Relaxed structures: Zr2PtAu3

In Zr2PtAu3, one Zr atom in 8 (next to 6 Au and 4 Pt) was replaced by Mo or Hf. All runs used one cell of 24 atoms, in which the atoms and the lattice relaxed.

Zr2PtAu3 (P4mm), relaxed in r2SCAN:
{"group": "P4mm", "cell": {"a": 3.558, "c": 8.708}, "sites": [["Au", "1a", 0, 0, 0.3372], ["Au", "1b", 0.5, 0.5, 0.1715], ["Au", "1b", 0.5, 0.5, 0.8379], ["Pt", "1a", 0, 0, 0.6663], ["Zr", "1a", 0, 0, 0.0004], ["Zr", "1b", 0.5, 0.5, 0.5133]]}

Zr2PtAu3 (P4mm), relaxed in PBEsol:
{"group": "P4mm", "cell": {"a": 3.527, "c": 8.649}, "sites": [["Au", "1a", 0, 0, 0.1718], ["Au", "1a", 0, 0, 0.8373], ["Au", "1b", 0.5, 0.5, 0.3372], ["Pt", "1b", 0.5, 0.5, 0.667], ["Zr", "1a", 0, 0, 0.5127], ["Zr", "1b", 0.5, 0.5, 0.0007]]}

Zr2PtAu3 (P4mm), relaxed in r2SCAN+rVV10:
{"group": "P4mm", "cell": {"a": 3.541, "c": 8.683}, "sites": [["Au", "1a", 0, 0, 0.3371], ["Au", "1b", 0.5, 0.5, 0.1717], ["Au", "1b", 0.5, 0.5, 0.8376], ["Pt", "1a", 0, 0, 0.6666], ["Zr", "1a", 0, 0, 0.0005], ["Zr", "1b", 0.5, 0.5, 0.513]]}

Mo substituting for Zr (next to 6 Au and 4 Pt) in Zr2PtAu3 (P4mm), 1 in 8, spin-polarized, relaxed in r2SCAN:
{"group": "I4mm", "cell": {"a": 7.075, "c": 17.389}, "sites": [["Au", "2a", 0, 0, 0.1636], ["Au", "2a", 0, 0, 0.3348], ["Au", "2a", 0, 0, 0.6617], ["Au", "2a", 0, 0, 0.8324], ["Au", "4b", 0, 0.5, 0.1638], ["Au", "4b", 0, 0.5, 0.3315], ["Au", "8c", 0.2482, 0.2482, 0.5806], ["Mo", "2a", 0, 0, 0.4942], ["Pt", "8c", 0.2474, 0.2474, 0.417], ["Zr", "2a", 0, 0, 0.9929], ["Zr", "4b", 0, 0.5, 0.4934], ["Zr", "8c", 0.25, 0.25, 0.7499]]}

Mo substituting for Zr (next to 6 Au and 4 Pt) in Zr2PtAu3 (P4mm), 1 in 8, spin-polarized, relaxed in PBEsol:
{"group": "I4mm", "cell": {"a": 7.013, "c": 17.256}, "sites": [["Au", "2a", 0, 0, 0.1631], ["Au", "2a", 0, 0, 0.3345], ["Au", "2a", 0, 0, 0.662], ["Au", "2a", 0, 0, 0.8328], ["Au", "4b", 0, 0.5, 0.1638], ["Au", "4b", 0, 0.5, 0.3318], ["Au", "8c", 0.2478, 0.2478, 0.5807], ["Mo", "2a", 0, 0, 0.4946], ["Pt", "8c", 0.2459, 0.2459, 0.4165], ["Zr", "2a", 0, 0, 0.9931], ["Zr", "4b", 0, 0.5, 0.4938], ["Zr", "8c", 0.25, 0.25, 0.2498]]}

Mo substituting for Zr (next to 6 Au and 4 Pt) in Zr2PtAu3 (P4mm), 1 in 8, spin-polarized, relaxed in r2SCAN+rVV10:
{"group": "I4mm", "cell": {"a": 7.043, "c": 17.33}, "sites": [["Au", "2a", 0, 0, 0.1634], ["Au", "2a", 0, 0, 0.3347], ["Au", "2a", 0, 0, 0.6617], ["Au", "2a", 0, 0, 0.8325], ["Au", "4b", 0, 0.5, 0.1637], ["Au", "4b", 0, 0.5, 0.3316], ["Au", "8c", 0.2482, 0.2482, 0.5807], ["Mo", "2a", 0, 0, 0.4944], ["Pt", "8c", 0.2472, 0.2472, 0.4168], ["Zr", "2a", 0, 0, 0.9931], ["Zr", "4b", 0, 0.5, 0.4936], ["Zr", "8c", 0.25, 0.25, 0.7498]]}

Hf substituting for Zr (next to 6 Au and 4 Pt) in Zr2PtAu3 (P4mm), 1 in 8, relaxed in r2SCAN:
{"group": "I4mm", "cell": {"a": 7.108, "c": 17.413}, "sites": [["Au", "2a", 0, 0, 0.1638], ["Au", "2a", 0, 0, 0.331], ["Au", "2a", 0, 0, 0.664], ["Au", "2a", 0, 0, 0.8313], ["Au", "4b", 0, 0.5, 0.1643], ["Au", "4b", 0, 0.5, 0.3311], ["Au", "8c", 0.2489, 0.2489, 0.5812], ["Hf", "2a", 0, 0, 0.493], ["Pt", "8c", 0.2485, 0.2485, 0.4171], ["Zr", "2a", 0, 0, 0.9933], ["Zr", "4b", 0, 0.5, 0.4935], ["Zr", "8c", 0.25, 0.25, 0.2498]]}

Hf substituting for Zr (next to 6 Au and 4 Pt) in Zr2PtAu3 (P4mm), 1 in 8, relaxed in PBEsol:
{"group": "I4mm", "cell": {"a": 7.047, "c": 17.297}, "sites": [["Au", "2a", 0, 0, 0.1637], ["Au", "2a", 0, 0, 0.3313], ["Au", "2a", 0, 0, 0.664], ["Au", "2a", 0, 0, 0.8316], ["Au", "4b", 0, 0.5, 0.1641], ["Au", "4b", 0, 0.5, 0.3314], ["Au", "8c", 0.2491, 0.2491, 0.5813], ["Hf", "2a", 0, 0, 0.4933], ["Pt", "8c", 0.2488, 0.2488, 0.4167], ["Zr", "2a", 0, 0, 0.9936], ["Zr", "4b", 0, 0.5, 0.4938], ["Zr", "8c", 0.25, 0.25, 0.2497]]}

Hf substituting for Zr (next to 6 Au and 4 Pt) in Zr2PtAu3 (P4mm), 1 in 8, relaxed in r2SCAN+rVV10:
{"group": "I4mm", "cell": {"a": 7.075, "c": 17.359}, "sites": [["Au", "2a", 0, 0, 0.1637], ["Au", "2a", 0, 0, 0.3312], ["Au", "2a", 0, 0, 0.6639], ["Au", "2a", 0, 0, 0.8314], ["Au", "4b", 0, 0.5, 0.1642], ["Au", "4b", 0, 0.5, 0.3313], ["Au", "8c", 0.2489, 0.2489, 0.5813], ["Hf", "2a", 0, 0, 0.4932], ["Pt", "8c", 0.2485, 0.2485, 0.4169], ["Zr", "2a", 0, 0, 0.9935], ["Zr", "4b", 0, 0.5, 0.4936], ["Zr", "8c", 0.25, 0.25, 0.2497]]}
